Relaxed structures: ScGeSe3

Sheets with different numbers of (010) layers were taken from layered ScGeSe3, stacked as in the bulk. Indices refer to the conventional cell of the ordered crystal (Cmc21). Each sheet stands free in vacuum, and its atoms and in-plane lattice relaxed.

ScGeSe3 (Cmc21), relaxed in rVV10 (our DFT code):
{"group": "Cmc2_1", "cell": {"a": 3.861, "b": 18.973, "c": 6.784}, "sites": [["Ge", "4a", 0, 0.3599, 0.4939], ["Sc", "4a", 0, 0.1666, 0.5044], ["Se", "4a", 0, 0.0751, 0.8241], ["Se", "4a", 0, 0.2533, 0.1818], ["Se", "4a", 0, 0.4133, 0.8384]]}

ScGeSe3 (Cmc21), relaxed in vdW-DF2 (VASP):
{"group": "Cmc2_1", "cell": {"a": 4.035, "b": 20.719, "c": 6.836}, "sites": [["Ge", "4a", 0, 0.3803, 0.0421], ["Sc", "4a", 0, 0.169, 0.9832], ["Se", "4a", 0, 0.0654, 0.7214], ["Se", "4a", 0, 0.2715, 0.2522], ["Se", "4a", 0, 0.3976, 0.6585]]}

ScGeSe3 (Cmc21), relaxed in vdW-DF-C09 (SIESTA):
{"group": "Cmc2_1", "cell": {"a": 3.802, "b": 18.826, "c": 6.7}, "sites": [["Ge", "4a", 0, 0.3564, 0.0048], ["Sc", "4a", 0, 0.1661, 0.9958], ["Se", "4a", 0, 0.0763, 0.6757], ["Se", "4a", 0, 0.252, 0.3202], ["Se", "4a", 0, 0.4134, 0.6609]]}

A sheet of ScGeSe3 (Cmc21), 1 layer, relaxed in r2SCAN+rVV10 (our DFT code):
10
Lattice="3.7631 0 0 0 6.7153 0 0 0 19.635" pbc="T T F"
Se 0 4.505 6.626
Se 1.882 1.126 6.759
Ge 1.882 3.356 7.823
Sc 0 6.707 8.255
Se 1.882 5.51 9.782
Se 0 2.152 9.852
Sc 1.882 3.349 11.38
Ge 0 6.713 11.812
Se 0 4.483 12.875
Se 1.882 1.148 13.009

A sheet of ScGeSe3 (Cmc21), 1 layer, relaxed in rVV10 (our DFT code):
10
Lattice="3.8374 0 0 0 6.7866 0 0 0 19.635" pbc="T T F"
Se 0 4.603 6.514
Se 1.919 1.084 6.698
Ge 1.919 3.404 7.72
Sc 0 6.774 8.237
Se 1.919 5.562 9.77
Se 0 2.169 9.865
Sc 1.919 3.38 11.398
Ge 0 0.011 11.915
Se 0 4.477 12.937
Se 1.919 1.21 13.121

A sheet of ScGeSe3 (Cmc21), 1 layer, relaxed in vdW-DF-C09 (SIESTA):
10
Lattice="3.7803 0 0 0 6.7084 0 0 0 19.635" pbc="T T F"
Se 0 4.548 6.569
Se 1.89 1.069 6.721
Ge 1.89 3.356 7.809
Sc 0 6.697 8.241
Se 0 2.157 9.841
Se 1.89 5.512 9.794
Sc 1.89 3.343 11.394
Ge 0 0.002 11.826
Se 0 4.423 12.914
Se 1.89 1.193 13.066

A sheet of ScGeSe3 (Cmc21), 2 layers, relaxed in r2SCAN+rVV10 (our DFT code):
20
Lattice="3.7776 0 0 0 6.6977 0 0 0 29.1211" pbc="T T F"
Se 0 4.604 6.555
Se 1.889 1.195 6.82
Ge 1.889 3.487 7.753
Sc 0 0.054 8.331
Se 1.889 5.362 9.687
Se 0 2.23 9.828
Sc 1.889 3.252 11.453
Ge 0 6.615 11.777
Se 0 4.415 12.91
Se 1.889 1.034 13.002
Se 1.889 4.383 16.119
Se 0 1.066 16.211
Ge 0 3.266 17.344
Sc 1.889 6.601 17.669
Se 0 5.579 19.293
Se 1.889 2.013 19.434
Sc 0 3.403 20.79
Ge 1.889 0.138 21.368
Se 1.889 4.544 22.301
Se 0 1.255 22.566

A sheet of ScGeSe3 (Cmc21), 2 layers, relaxed in rVV10 (our DFT code):
20
Lattice="3.8594 0 0 0 6.7652 0 0 0 29.1211" pbc="T T F"
Se 0 4.751 6.395
Se 1.93 1.187 6.749
Ge 1.93 3.59 7.599
Sc 0 0.072 8.288
Se 1.93 5.403 9.645
Se 0 2.225 9.849
Sc 1.93 3.241 11.468
Ge 0 6.668 11.85
Se 0 4.384 12.958
Se 1.93 1.051 13.101
Se 1.93 4.433 16.02
Se 0 1.001 16.163
Ge 0 3.285 17.271
Sc 1.93 6.623 17.653
Se 0 5.608 19.272
Se 1.93 2.021 19.476
Sc 0 3.455 20.833
Ge 1.93 0.208 21.522
Se 1.93 4.57 22.372
Se 0 1.369 22.726

A sheet of ScGeSe3 (Cmc21), 2 layers, relaxed in vdW-DF-C09 (SIESTA):
20
Lattice="3.7927 0 0 0 6.7046 0 0 0 29.1211" pbc="T T F"
Se 0 4.564 6.598
Se 1.896 1.08 6.781
Ge 1.896 3.385 7.839
Sc 0 6.7 8.292
Se 1.896 5.484 9.819
Se 0 2.168 9.884
Sc 1.896 3.317 11.446
Ge 0 0.003 11.843
Se 0 4.422 12.947
Se 1.896 1.157 13.11
Se 1.896 4.509 16.011
Se 0 1.07 16.174
Ge 0 3.355 17.278
Sc 1.896 6.669 17.675
Se 0 5.521 19.237
Se 1.896 2.132 19.302
Sc 0 3.347 20.829
Ge 1.896 0.033 21.282
Se 1.896 4.433 22.34
Se 0 1.211 22.524
